Relaxed structures: Li3N

Biaxial strain was applied to Li3N in the (0001) plane. Positive strain is tensile. The atoms and the rest of the lattice relaxed, so that the only stress is the imposed one.

Li3N (P6/mmm), -1% biaxial strain in the (0001) plane, relaxed in PBEsol (VASP):
{"group": "P6/mmm", "cell": {"a": 3.573, "c": 3.853}, "sites": [["Li", "1b", 0, 0, 0.5], ["Li", "2c", "1/3", "2/3", 0], ["N", "1a", 0, 0, 0]]}
